Y5RuAg4 (P4/mmm)

The starting structure is a calculated one from the Alexandria database (agm003639267).

How was it computed?
Structure relaxed by r2SCAN in our DFT code. Also run on that structure: the hybrid HSE06 (our DFT code). Relaxed separately: PBEsol (our DFT code) and the machine-learned potential MACE-MPA-0.

Computing times, on virtual CPUs of a shared AMD EPYC server
Method | k-points | One run
r2SCAN (our DFT code) | 9×9×2 | 72 s on 1 CPU
r2SCAN (VASP) | 9×9×2 | not given
PBEsol (our DFT code) | 9×9×2 | 38 s on 1 CPU
r2SCAN (our DFT code, second run) | 9×9×2 | 48 s on 1 CPU
HSE06 (our DFT code) | 9×9×2 | 52 s on 8 CPUs
HSE12s (our DFT code) | 9×9×2 | 51 s on 8 CPUs
MACE-MPA-0 | n/a | under 1 s on 1 CPU
One run is the wall time to compute the 10-atom cell from scratch, at fixed geometry with those k-points, plus any analysis of its bands, orbitals and charges, which differs between methods.

HSE06 tends to make a metal's bands too wide and its moments too large, so a GGA is often nearer to measurement. The density of states is a broadened average over interpolated bands, and can be 20% or more from the value at the Fermi level itself.

What does the calculation predict?
Property | r2SCAN | HSE06 | PBEsol | MACE-MPA-0
Formation energy (eV/atom) | −0.358 | n/a | −0.344 | −0.358
Volume per atom (Å³) | 22.91 | n/a | 22.12 | 23.42
Bulk modulus (GPa) | n/a | n/a | 83 | 69
Density of states at E_F (states/eV per atom) | 0.60 | 0.50 | 0.68 | n/a
Highest phonon at Γ (cm⁻¹) | n/a | n/a | 200 | 170

It has no band gap in r2SCAN. It has none in HSE06 or HSE12s either.

What is known of its stability?
At 0 K, PBEsol finds no imaginary vibration at the zone centre.

Where are the atoms?
The crystal is tetragonal (P4/mmm). Its primitive cell in extended XYZ format, in Å:
10
Lattice="3.5451 0 0 0 3.5451 0 0 0 18.2292" pbc="T T T"
Y 0 0 0
Y 0 0 3.696
Y 0 0 14.534
Y 0 0 7.492
Y 0 0 10.737
Ru 1.773 1.773 9.115
Ag 1.773 1.773 1.831
Ag 1.773 1.773 16.399
Ag 1.773 1.773 5.572
Ag 1.773 1.773 12.657